Orthorhombic Sc3Ni from first principles

The starting structure is a calculated one from the Open Quantum Materials Database.

Method
The geometry is from r2SCAN (VASP, 450 eV cutoff) under symmetry constraints. Single-point runs followed with OFR2 (VASP). Values from PBEsol (VASP) and the machine-learned potential MACE-MPA-0 follow a separate relaxation.

Computing times, on virtual CPUs of a shared AMD EPYC server
Method | k-points | One run
r2SCAN (VASP) | 12×12×4 | 7.2 min on 16 CPUs
PBEsol (VASP) | 12×12×4 | 3.2 min on 8 CPUs
OFR2 (VASP) | 12×12×4 | 3.5 min on 16 CPUs
MACE-MPA-0 | n/a | under 1 s on 1 CPU
One run is the wall time to compute the 8-atom cell from scratch, at fixed geometry with those k-points, plus any analysis of its bands, orbitals and charges, which differs between methods.

The properties listed below are for a state with no moment on Ni. OFR2 is an orbital-free form of r2SCAN, made for metals, which takes the density's Laplacian in place of the kinetic energy density. The density of states is a broadened average over interpolated bands, and can be 20% or more from the value at the Fermi level itself.

Structure
The crystal is orthorhombic (Cmcm). Its primitive cell in JSON:
{"lattice_angstrom": [[-4.8796, -3.1915, 0.0], [5.8306, 0.0048, 0.0], [0.0, 0.0, 8.9613]], "species": ["Sc", "Sc", "Sc", "Sc", "Sc", "Sc", "Ni", "Ni"], "fractional": [[0.9234, 0.0766, 0.25], [0.0766, 0.9234, 0.75], [0.6367, 0.3633, 0.07], [0.3633, 0.6367, 0.93], [0.3633, 0.6367, 0.57], [0.6367, 0.3633, 0.43], [0.2471, 0.7529, 0.25], [0.7529, 0.2471, 0.75]]}

Properties
Method | Formation energy (eV/atom) | Volume per atom (Å³) | Density of states at E_F (states/eV per atom)
r2SCAN | −0.256 | 20.82 | 1.25
PBEsol | −0.248 | 19.89 | 1.55
MACE-MPA-0 | −0.260 | 20.52 | n/a
OFR2 | n/a | n/a | 1.36

It has no band gap in r2SCAN, and the states at the Fermi level are mainly Sc d. PBEsol in the program GPAW has no result, as it didn't converge within the allowed steps.

Stability
At 0 K, MACE-MPA-0 finds it unstable against strain.